Hexagonal BaRh3Pb2 from first principles

This crystal was modelled from BaRh3Sn2 (P6/mmm) by replacing Sn by Pb.

How was it computed?
Structure relaxed by r2SCAN in our DFT code. Also run on that structure: the hybrid HSE06 (our DFT code) and the hybrid HSE12+SOC (our DFT code). Relaxed separately: PBEsol (our DFT code).

Computing times, on virtual CPUs of a shared AMD EPYC server
Method | k-points | One run
r2SCAN (our DFT code) | 7×7×9 | 36 s on 1 CPU
r2SCAN (GPAW) | 7×7×9 | not given
PBEsol (our DFT code) | 7×7×9 | 25 s on 1 CPU
r2SCAN-L (VASP) | 7×7×9 | not given
r2SCAN+SOC (our DFT code) | 7×7×9 | 72 s on 1 CPU
HSE06 (our DFT code) | 6×6×7 | 77 s on 4 CPUs
HSE12+SOC (our DFT code) | 6×6×7 | 84 s on 16 CPUs
RPA@r2SCAN (VASP) | n/a | not given
PBEsol+DMFT (w2dynamics) | 12×8×8 | not given
One run is the wall time to compute the 6-atom cell from scratch, at fixed geometry with those k-points, plus any analysis of its bands, orbitals and charges, which differs between methods. The RPA's time for a cell covers about twenty starts of its program, on the primitive cell and several k-meshes, which count as one run. DMFT's k-points and times are for primitive cells, which can have fewer atoms, and one run covers its bands and all the iterations of its loop.

A machine-learned potential finds that this structure, once disturbed, distorts and gains at least 8 meV per atom. HSE06 tends to make a metal's bands too wide and its moments too large, so a GGA is often nearer to measurement. HSE12+SOC tends to make a metal's bands too wide and its moments too large, so a GGA is often nearer to measurement. HSE12 is a refit of the screened hybrid HSE06, with more exact exchange. The density of states is a broadened average over interpolated bands, and can be 20% or more from the value at the Fermi level itself.

Where are the atoms?
The crystal is hexagonal, P6/mmm (No. 191), with a = 6.131 Å, c = 4.105 Å. Its sites are Rh 3g (0, 1/2, 1/2); Pb 2c (1/3, 2/3, 0); Ba 1a (0, 0, 0).

What does the calculation predict?
Formation energy (eV/atom): r2SCAN gives −0.312, PBEsol gives −0.216
Volume per atom (Å³): r2SCAN gives 22.27, PBEsol gives 21.63
Bulk modulus (GPa): PBEsol gives 107
Density of states at E_F (states/eV per atom): r2SCAN gives 0.41, HSE06 gives 0.26, PBEsol gives 0.47, HSE12+SOC gives 0.23
Shear modulus (GPa): PBEsol gives 55
Debye temperature from elasticity (K): PBEsol gives 266
Highest phonon at Γ (cm⁻¹): PBEsol gives 210

It has no band gap in r2SCAN. It has none in HSE06 or HSE12+SOC either. Dynamical mean-field theory (PBEsol+DMFT in w2dynamics; U = 4.5 eV and J = 0.67 eV on Rh d) describes the paramagnet at 600 K. Such results depend on U and J. The paramagnet is a Fermi liquid. It has a mass enhancement of 1.1 and no large unscreened d moment.

What is known of its stability?
At 0 K, PBEsol finds it unstable, with imaginary vibration at the zone centre (down to 29i cm⁻¹). The RPA's numerical error is about 5 meV per atom in a crystal with a clear gap and 15 in one without, or at times three times that, so it doesn't resolve smaller differences. In RPA@r2SCAN (VASP), at the r2SCAN geometry, this crystal's formation energy from the elements is −0.293 eV/atom.